Relaxed structures: MoNbSe4

One point defect at a time was put into MoNbSe4: Se vacancy (next to 3 Mo); Mo-on-Se antisite (next to 3 Mo); Mo-on-Nb antisite. The perfect cell has 24 atoms. Its lattice was held, and the atoms relaxed.

A neutral Se vacancy (next to 3 Mo) in MoNbSe4 (P-6m2), 24-atom cell, relaxed in rev-vdW-DF2 (VASP):
{"group": "P3m1", "cell": {"a": 6.752, "c": 12.879}, "sites": [["Mo", "1b", "1/3", "2/3", 0.501], ["Mo", "3d", 0.3283, 0.1642, 0.4996], ["Nb", "1a", 0, 0, 0.0005], ["Nb", "3d", 0.0009, 0.5005, 0.0001], ["Se", "1a", 0, 0, 0.6263], ["Se", "1b", "1/3", "2/3", 0.1338], ["Se", "1b", "1/3", "2/3", 0.8671], ["Se", "3d", 0.0022, 0.5011, 0.3725], ["Se", "3d", 0.3332, 0.1666, 0.8678], ["Se", "3d", 0.3338, 0.1669, 0.1332], ["Se", "3d", 0.5033, 0.0066, 0.6276]]}

A neutral Mo-on-Se antisite (next to 3 Mo) in MoNbSe4 (P-6m2), 24-atom cell, relaxed in rev-vdW-DF2 (VASP):
{"group": "P3m1", "cell": {"a": 6.752, "c": 12.879}, "sites": [["Mo", "1a", 0, 0, 0.2833], ["Mo", "1b", "1/3", "2/3", 0.4913], ["Mo", "3d", 0.3251, 0.1626, 0.4835], ["Nb", "1a", 0, 0, 0.0204], ["Nb", "3d", 0.0031, 0.5015, 0.0192], ["Se", "1a", 0, 0, 0.6113], ["Se", "1b", "1/3", "2/3", 0.1502], ["Se", "1b", "1/3", "2/3", 0.8841], ["Se", "3d", 0.0092, 0.5046, 0.3617], ["Se", "3d", 0.3314, 0.1657, 0.1546], ["Se", "3d", 0.3324, 0.1662, 0.8863], ["Se", "3d", 0.5036, 0.0072, 0.6145]]}

A neutral Mo-on-Nb antisite in MoNbSe4 (P-6m2), 24-atom cell, relaxed in rev-vdW-DF2 (VASP):
{"group": "P-6m2", "cell": {"a": 6.752, "c": 12.879}, "sites": [["Mo", "1a", 0, 0, 0], ["Mo", "1d", "1/3", "2/3", 0.5], ["Mo", "3k", 0.3332, 0.1666, 0.5], ["Nb", "3j", 0.0106, 0.5053, 0], ["Se", "2g", 0, 0, 0.3718], ["Se", "2h", "1/3", "2/3", 0.1368], ["Se", "6n", 0.3309, 0.1654, 0.1297], ["Se", "6n", 0.5, 0.0001, 0.3719]]}
